Relaxed structures: Mg4RhAu2Ag

Superlattices of Mg4RhAu2Ag and Mg4RhNi2Ag were built with (0001) interfaces. Each has n planes of Au and then n of Ni, and n was varied. Indices refer to the conventional cell of the ordered crystal (R-3m). On the cubic axes of the simpler crystal in which Rh and Ag aren't told apart, (0001) is of the type {111}. Each stands free: its atoms and lattice relaxed, so the two kinds of layer share one in-plane lattice. The two pure crystals are given unstrained, in the same structure.

Mg4RhAu2Ag (R-3m), relaxed in PBEsol (VASP):
{"group": "R-3m", "cell": {"a": 4.524, "c": 22.398}, "sites": [["Ag", "3b", 0, 0, 0.5], ["Au", "6c", 0, 0, 0.2507], ["Mg", "6c", 0, 0, 0.1217], ["Mg", "6c", 0, 0, 0.3719], ["Rh", "3a", 0, 0, 0]]}

Mg4RhNiAuAg (R3m), 1 + 1 superlattice, relaxed in r2SCAN (VASP):
{"group": "R3m", "cell": {"a": 4.463, "c": 22.067}, "sites": [["Ag", "3a", 0, 0, 0.5025], ["Au", "3a", 0, 0, 0.749], ["Mg", "3a", 0, 0, 0.1244], ["Mg", "3a", 0, 0, 0.3682], ["Mg", "3a", 0, 0, 0.6255], ["Mg", "3a", 0, 0, 0.881], ["Ni", "3a", 0, 0, 0.2498], ["Rh", "3a", 0, 0, 0.9997]]}

Mg4RhNiAuAg (R3m), 1 + 1 superlattice, relaxed in PBEsol (VASP):
{"group": "R3m", "cell": {"a": 4.454, "c": 21.996}, "sites": [["Ag", "3a", 0, 0, 0.5019], ["Au", "3a", 0, 0, 0.749], ["Mg", "3a", 0, 0, 0.1247], ["Mg", "3a", 0, 0, 0.3684], ["Mg", "3a", 0, 0, 0.6252], ["Mg", "3a", 0, 0, 0.8809], ["Ni", "3a", 0, 0, 0.2498], ["Rh", "3a", 0, 0, 0.0001]]}

Mg4RhNiAuAg (R-3m), 2 + 2 superlattice, relaxed in PBEsol (VASP):
{"group": "R-3m", "cell": {"a": 4.454, "c": 44.029}, "sites": [["Ag", "6c", 0, 0, 0.2468], ["Au", "6c", 0, 0, 0.375], ["Mg", "6c", 0, 0, 0.063], ["Mg", "6c", 0, 0, 0.185], ["Mg", "6c", 0, 0, 0.3132], ["Mg", "6c", 0, 0, 0.441], ["Ni", "6c", 0, 0, 0.1255], ["Rh", "3a", 0, 0, 0], ["Rh", "3b", 0, 0, 0.5]]}

Mg4RhNiAuAg (P3m1), 3 + 3 superlattice, relaxed in PBEsol (VASP):
{"group": "P3m1", "cell": {"a": 4.455, "c": 21.976}, "sites": [["Ag", "1a", 0, 0, 0.5029], ["Ag", "1b", "1/3", "2/3", 0.1699], ["Ag", "1c", "2/3", "1/3", 0.8249], ["Au", "1a", 0, 0, 0.255], ["Au", "1b", "1/3", "2/3", 0.9142], ["Au", "1c", "2/3", "1/3", 0.0824], ["Mg", "1a", 0, 0, 0.1227], ["Mg", "1a", 0, 0, 0.3791], ["Mg", "1a", 0, 0, 0.6274], ["Mg", "1a", 0, 0, 0.8712], ["Mg", "1b", "1/3", "2/3", 0.0379], ["Mg", "1b", "1/3", "2/3", 0.3028], ["Mg", "1b", "1/3", "2/3", 0.5453], ["Mg", "1b", "1/3", "2/3", 0.7817], ["Mg", "1c", "2/3", "1/3", 0.2151], ["Mg", "1c", "2/3", "1/3", 0.4584], ["Mg", "1c", "2/3", "1/3", 0.7011], ["Mg", "1c", "2/3", "1/3", 0.9579], ["Ni", "1a", 0, 0, 0.7461], ["Ni", "1b", "1/3", "2/3", 0.4214], ["Ni", "1c", "2/3", "1/3", 0.5824], ["Rh", "1a", 0, 0, 0.9973], ["Rh", "1b", "1/3", "2/3", 0.6631], ["Rh", "1c", "2/3", "1/3", 0.3397]]}

Mg4RhNi2Ag (R-3m), relaxed in PBEsol (VASP):
{"group": "R-3m", "cell": {"a": 4.378, "c": 21.499}, "sites": [["Ag", "3b", 0, 0, 0.5], ["Mg", "6c", 0, 0, 0.1215], ["Mg", "6c", 0, 0, 0.3719], ["Ni", "6c", 0, 0, 0.25], ["Rh", "3a", 0, 0, 0]]}
